Relaxed structures: ZrN

Films of ZrN with (10-10) faces were cut to different thicknesses. Each has the bulk's composition, and bare surfaces. The in-plane lattice was held at the bulk's, and all atoms relaxed.

The (10-10) surface of ZrN (P63/mmc), 5.5 Å film, relaxed in PBEsol (GPAW):
8
Lattice="3.1573 0 0 0 5.4306 0 0 0 17.5653" pbc="T T F"
Zr 0 1.358 6.761
N 1.579 0.018 7.395
N 1.579 2.698 7.395
Zr 0 4.073 8.197
Zr 1.579 1.358 9.368
N 0 2.733 10.171
N 0 5.413 10.171
Zr 1.579 4.073 10.804

The (10-10) surface of ZrN (P63/mmc), 8.2 Å film, relaxed in PBEsol (GPAW):
12
Lattice="3.1573 0 0 0 5.4306 0 0 0 20.3045" pbc="T T F"
Zr 0 1.358 6.723
N 1.579 0.008 7.401
N 1.579 2.708 7.401
Zr 0 4.073 8.231
Zr 1.579 1.358 9.279
N 0 0 10.152
N 0 2.715 10.152
Zr 1.579 4.073 11.025
Zr 0 1.358 12.073
N 1.579 2.723 12.903
N 1.579 5.423 12.903
Zr 0 4.073 13.581

The (10-10) surface of ZrN (P63/mmc), 8.2 Å film, relaxed in PBE (SIESTA):
12
Lattice="3.1976 0 0 0 5.5131 0 0 0 20.3045" pbc="T T F"
Zr 0 1.378 6.697
N 1.599 0.003 7.359
N 1.599 2.754 7.359
Zr 0 4.135 8.203
Zr 1.599 1.378 9.27
N 0 0 10.152
N 0 2.757 10.152
Zr 1.599 4.135 11.034
Zr 0 1.378 12.101
N 1.599 2.76 12.945
N 1.599 5.51 12.945
Zr 0 4.135 13.608

The (10-10) surface of ZrN (P63/mmc), 11.0 Å film, relaxed in PBEsol (GPAW):
16
Lattice="3.1573 0 0 0 5.4306 0 0 0 23.0437" pbc="T T F"
Zr 0 1.358 6.723
N 1.579 0.007 7.402
N 1.579 2.708 7.402
Zr 0 4.073 8.237
Zr 1.579 1.358 9.271
N 0 2.726 10.157
N 0 5.42 10.157
Zr 1.579 4.073 11.044
Zr 0 1.358 12
N 1.579 0.01 12.886
N 1.579 2.705 12.886
Zr 0 4.073 13.772
Zr 1.579 1.358 14.807
N 0 2.722 15.642
N 0 5.424 15.642
Zr 1.579 4.073 16.32

The (10-10) surface of ZrN (P63/mmc), 11.0 Å film, relaxed in PBE (SIESTA):
16
Lattice="3.1976 0 0 0 5.5131 0 0 0 23.0437" pbc="T T F"
Zr 0 1.378 6.68
N 1.599 0.003 7.344
N 1.599 2.754 7.344
Zr 0 4.135 8.191
Zr 1.599 1.378 9.246
N 0 2.768 10.142
N 0 5.502 10.142
Zr 1.599 4.135 11.036
Zr 0 1.378 12.007
N 1.599 0.011 12.902
N 1.599 2.745 12.902
Zr 0 4.135 13.798
Zr 1.599 1.378 14.852
N 0 2.759 15.7
N 0 5.51 15.7
Zr 1.599 4.135 16.364
